Ga4AlInAs2Sb4 (C2)

Ga4AlInAs2Sb4 was modelled from Ga2AlAsSb2 (Imm2; itself made from GaSb by substitution) by replacing 50% of the Al by In in an ordered pattern.

How was it computed?
We optimised the atoms and lattice with plane-wave r2SCAN in our DFT code, keeping the symmetry. For comparison we relaxed it with the hybrid HSE06 (our DFT code) and PBEsol (our DFT code).

Computing times, on virtual CPUs of a shared Intel Xeon server
Method | k-points | One run
r2SCAN (our DFT code) | 4×4×4 | 2.9 min on 1 CPU
PBEsol (our DFT code) | 4×4×4 | 2 min on 1 CPU
r2SCAN-L (VASP) | 4×4×4 | not given
r2SCAN+rVV10+SOC (our DFT code) | 4×4×4 | 3.9 min on 4 CPUs
HISS (our DFT code) | 3×3×3 | 3.7 min on 2 CPUs
HSE06 (our DFT code) | 3×3×3 | 4 min on 2 CPUs
One run is the wall time to compute the 12-atom cell from scratch, at fixed geometry with those k-points, plus any analysis of its bands, orbitals and charges, which differs between methods. Semilocal runs correct the energies, forces and stresses of HISS (our DFT code) and HSE06 (our DFT code) for a coarse k-mesh, and a single run's time leaves them out.

Spin-orbit coupling is left out of the properties listed below, though the crystal holds Sb. The HSE06 k-mesh is coarse, which can put its gap about 0.1 eV off.

Where are the atoms?
Monoclinic, C2 (No. 5), with a = 6.058 Å, b = 18.153 Å, c = 6.057 Å, β = 90.1°
In 2a (0, 0.0068, 0)
Al 2b (0, 0.5092, 1/2)
Ga 2a (0, 0.6603, 0), 2b (0, 0.1622, 1/2), 2b (0, 0.8302, 1/2), 2a (0, 0.3326, 0)
As 4c (0.259, 0.0871, 0.739)
Sb 4c (0.250, 0.2462, 0.245), 4c (0.240, 0.4161, 0.738)

What does the calculation predict?
Band gap (eV): r2SCAN gives 0.29, HSE06 gives 0.60, PBEsol gives 0.00
Formation energy (eV/atom): r2SCAN gives −0.289, HSE06 gives −0.298, PBEsol gives −0.154
Volume per atom (Å³): r2SCAN gives 27.75, HSE06 gives 27.82, PBEsol gives 27.52
Bulk modulus (GPa): PBEsol gives 54

The r2SCAN gap is so narrow that the bands may be crossed or inverted. The hybrid HISS in our DFT code disagrees on the band gap, giving 0.97 eV.

What is known of its stability?
At 0 K, r2SCAN finds no imaginary vibration at the zone centre.